Computed properties of Sc2TeS (R3m)

The starting structure is a calculated one from the Alexandria database (agm005113543).

Structure relaxed by r2SCAN in our DFT code. Relaxed separately: the hybrid HSE06 (our DFT code), PBEsol (our DFT code) and the machine-learned potential PET-OMat-S.

Computing times, on virtual CPUs of a shared AMD EPYC server
Method | k-points | One run
r2SCAN (our DFT code) | 11×11×11 | 70 s on 1 CPU
r2SCAN (VASP) | 11×11×11 | not given
PBEsol (our DFT code) | 11×11×11 | 39 s on 1 CPU
r2SCAN+SOC (our DFT code) | 11×11×11 | 2.7 min on 1 CPU
HSE06 (our DFT code) | 9×9×9 | 87 s on 6 CPUs
PET-OMat-S | n/a | under 1 s on 1 CPU
One run is the wall time to compute the 4-atom cell from scratch, at fixed geometry with those k-points, plus any analysis of its bands, orbitals and charges, which differs between methods.

The formation energy's elemental references include the S8 molecule. The Fermi velocity is from interpolated bands, which at times puts it 10 to 20% too low. HSE06 tends to make a metal's bands too wide and its moments too large, so a GGA is often nearer to measurement. The density of states is a broadened average over interpolated bands, and can be 20% or more from the value at the Fermi level itself. A review of the runs doubts the density of states, as the average over energy may be far from the value at the Fermi level itself, and can even change the other way.

The crystal is trigonal (R3m). Its primitive cell in fractional coordinates:
a, b, c = 3.808, 3.808, 7.075 Å; α, β, γ = 90°, 105.61°, 120°
S 0.7974 0.3987 0.1961
Sc 0 0 0
Sc 0.6062 0.8031 0.4092
Te 0.1388 0.5694 0.7082

Formation energy (eV/atom): r2SCAN gives −1.747, HSE06 gives −1.702, PBEsol gives −1.650, PET-OMat-S gives −1.532
Volume per atom (Å³): r2SCAN gives 21.11, HSE06 gives 20.81, PBEsol gives 20.27, PET-OMat-S gives 21.29
Bulk modulus (GPa): HSE06 gives 89, PBEsol gives 90, PET-OMat-S gives 80
Density of states at E_F (states/eV per atom): r2SCAN gives 0.22, HSE06 gives 0.16, PBEsol gives 0.22
Shear modulus (GPa): HSE06 gives 57, PBEsol gives 58, PET-OMat-S gives 48
Debye temperature from elasticity (K): HSE06 gives 406, PBEsol gives 407, PET-OMat-S gives 375
Highest phonon at Γ (cm⁻¹): r2SCAN gives 331, HSE06 gives 339, PBEsol gives 349, PET-OMat-S gives 323
Mean Fermi velocity (10⁵ m/s): r2SCAN gives 2.8, HSE06 gives 3.4, PBEsol gives 3.0

It has no band gap in r2SCAN, and the states at the Fermi level are mainly Sc d. It has none in HSE06 either.

At 0 K, r2SCAN finds no imaginary vibration at the zone centre.